Crystal record: Rb3TaSe3Te (Cmc21)

This crystal was built from Rb3NbSe3Te (R3m) by rearranging the Se and Te atoms into a pattern of space group Cm, then replacing Nb by Ta.

Method
VASP relaxed the cell in HSE06, with PBE PAW potentials (Se, Rb_sv, Te_GW, Ta_pv), a 450 eV cutoff, Gaussian smearing of 0.02 eV, 25% exact exchange screened at 0.2 1/Å, and energies, forces and stresses corrected to twice the k-points along each axis by r2SCAN's change. A copy was also relaxed with r2SCAN (VASP).

Computing times, on virtual CPUs of a shared Intel Xeon server
Method | k-points | One run
HSE06 (VASP) | 2×2×2 | 7.8 min on 16 CPUs
r2SCAN (VASP) | 3×3×3 | 4.2 min on 4 CPUs
mTASK (VASP) | 3×3×3 | 5.9 min on 2 CPUs
sX-LDA (VASP) | 2×2×2 | 6.4 min on 16 CPUs
One run is the wall time to compute the 16-atom cell from scratch, at fixed geometry with those k-points, plus any analysis of its bands, orbitals and charges, which differs between methods. Semilocal runs correct the energies, forces and stresses of HSE06 (VASP) for a coarse k-mesh, and a single run's time leaves them out.

Spin-orbit coupling is left out of the properties listed below, though the crystal holds Te. The HSE06 k-mesh is coarse, which can put its gap about 0.05 eV off.

Structure
data_Rb3TaSe3Te
_symmetry_space_group_name_H-M 'Cmc21'
_symmetry_Int_Tables_number 36
_cell_length_a 10.87
_cell_length_b 13.123
_cell_length_c 8.774
_cell_angle_alpha 90
_cell_angle_beta 90
_cell_angle_gamma 90
loop_
_atom_site_label
_atom_site_fract_x
_atom_site_fract_y
_atom_site_fract_z
Se1 0.3238 0.2442 0.4554
Se2 0 0.6019 0.133
Te1 0 0.0742 0.6451
Rb1 0.2316 0.4914 0.3889
Rb2 0 0.2238 0.2868
Ta1 0 0.7498 0.2954

Properties
Band gap (eV): HSE06 gives 2.71, r2SCAN gives 2.21
Formation energy (eV/atom): HSE06 gives −1.171, r2SCAN gives −1.253
Volume per atom (Å³): HSE06 gives 39.11, r2SCAN gives 38.43
Harmonic-mean electron mass (m_e): r2SCAN gives 1.038

In HSE06 the gap is direct in this ordered cell; the valence edge is mainly Te p and Se p; the conduction edge is mainly Ta d. mTASK in the program VASP disagrees on the harmonic-mean electron mass, giving 1.707 m_e. The machine-learned potential PET-OMAD-S+D3(BJ) disagrees on the volume per atom, giving 33.85 Å³.

Stability
At 0 K, the machine-learned potential PET-OMAD-S+D3(BJ) finds almost no stiffness against one strain.